Relaxed structures: TiTe2

In TiTe2, every Ti atom was replaced by V, Mn or Sn. Each began in the structure of TiTe2, and the atoms and the lattice relaxed within its symmetry.

TiTe2 (P63mc), relaxed in r2SCAN+rVV10 (VASP):
{"group": "P6_3mc", "cell": {"a": 3.778, "c": 13.57}, "sites": [["Te", "2a", 0, 0, 0.1263], ["Te", "2b", "1/3", "2/3", 0.3745], ["Ti", "2b", "1/3", "2/3", 0]]}

TiTe2 (P63mc), relaxed in rev-vdW-DF2 (VASP):
{"group": "P6_3mc", "cell": {"a": 3.74, "c": 13.379}, "sites": [["Te", "2a", 0, 0, 0.13], ["Te", "2b", "1/3", "2/3", 0.3709], ["Ti", "2b", "1/3", "2/3", 0.9999]]}

VTe2 (P63mc), spin-polarized, relaxed in r2SCAN+rVV10 (VASP):
{"group": "P6_3mc", "cell": {"a": 3.679, "c": 13.509}, "sites": [["Te", "2a", 0, 0, 0.1258], ["Te", "2b", "1/3", "2/3", 0.3748], ["V", "2b", "1/3", "2/3", 0.0001]]}

MnTe2 (P63mc), spin-polarized, relaxed in rev-vdW-DF2 (VASP):
{"group": "P6_3mc", "cell": {"a": 3.76, "c": 12.401}, "sites": [["Mn", "2b", "1/3", "2/3", 0.9998], ["Te", "2a", 0, 0, 0.1251], ["Te", "2b", "1/3", "2/3", 0.3759]]}

SnTe2 (P63mc), relaxed in r2SCAN+rVV10 (VASP):
{"group": "P6_3mc", "cell": {"a": 4.159, "c": 12.76}, "sites": [["Sn", "2b", "1/3", "2/3", 0.9997], ["Te", "2a", 0, 0, 0.1377], ["Te", "2b", "1/3", "2/3", 0.3634]]}

MnTe2 (P63mc), held on the lattice of TiTe2, spin-polarized, relaxed in r2SCAN+rVV10 (VASP):
{"group": "P6_3mc", "cell": {"a": 3.778, "c": 13.572}, "sites": [["Mn", "2b", "1/3", "2/3", 0.0001], ["Te", "2a", 0, 0, 0.1188], ["Te", "2b", "1/3", "2/3", 0.3819]]}

MnTe2 (P63mc), held on the lattice of TiTe2, spin-polarized, relaxed in rev-vdW-DF2 (VASP):
{"group": "P6_3mc", "cell": {"a": 3.74, "c": 13.38}, "sites": [["Mn", "2b", "1/3", "2/3", 0.0001], ["Te", "2a", 0, 0, 0.1181], ["Te", "2b", "1/3", "2/3", 0.3827]]}
